CoNi2Pd2Cu3 (P4mm)

This crystal was derived from MnPd4Cu3 (P4/mmm) by making a 1 + 1 superlattice of Pd and Ni (001) planes, then replacing Mn by Co.

How was it computed?
Structure relaxed by PBEsol in the program VASP. Also run on that structure: r2SCAN (GPAW) and r2SCAN-L (VASP). Relaxed separately: the machine-learned potential PET-OMat-S.

Computing times, on virtual CPUs of a shared Intel Xeon server
Method | k-points | One run
PBEsol (VASP) | 10×10×5 | not given
r2SCAN (GPAW) | 10×10×5 | 17 min on 8 CPUs
r2SCAN-L (VASP) | 10×10×5 | not given
PET-OMat-S | n/a | under 1 s on 1 CPU
One run is the wall time to compute the 8-atom cell from scratch, at fixed geometry with those k-points, plus any analysis of its bands, orbitals and charges, which differs between methods.

r2SCAN-L is an orbital-free form of r2SCAN, which takes the density's Laplacian in place of the kinetic energy density. The density of states is a broadened average over interpolated bands, and can be 20% or more from the value at the Fermi level itself. The spins were started parallel, and another order may lie lower.

Where are the atoms?
The crystal is tetragonal (P4mm). Its primitive cell in extended XYZ format, in Å:
8
Lattice="3.7397 0 0 0 3.7397 0 0 0 6.7986" pbc="T T T"
Co 0 0 0.157
Cu 0 0 3.276
Cu 1.87 1.87 0.113
Cu 1.87 1.87 3.285
Ni 0 1.87 1.664
Ni 1.87 0 1.664
Pd 0 1.87 5.119
Pd 1.87 0 5.119

What does the calculation predict?
Property | Method and value
Formation energy (eV/atom) | PBEsol gives 0.028, PET-OMat-S gives 0.021
Spin moment per atom (μB) | PBEsol gives 0.40, r2SCAN gives 0.44, r2SCAN-L gives 0.41
Volume per atom (Å³) | PBEsol gives 11.88, PET-OMat-S gives 12.39
Bulk modulus (GPa) | PET-OMat-S gives 163
Density of states at E_F (states/eV per atom) | PBEsol gives 0.94, r2SCAN gives 0.54, r2SCAN-L gives 0.69

It has no band gap in PBEsol, and the states at the Fermi level are mainly Co d and Ni d.

What is known of its stability?
At 0 K, PET-OMat-S finds no imaginary vibration in a supercell of 64 atoms. In PBEsol it is unstable against its elements.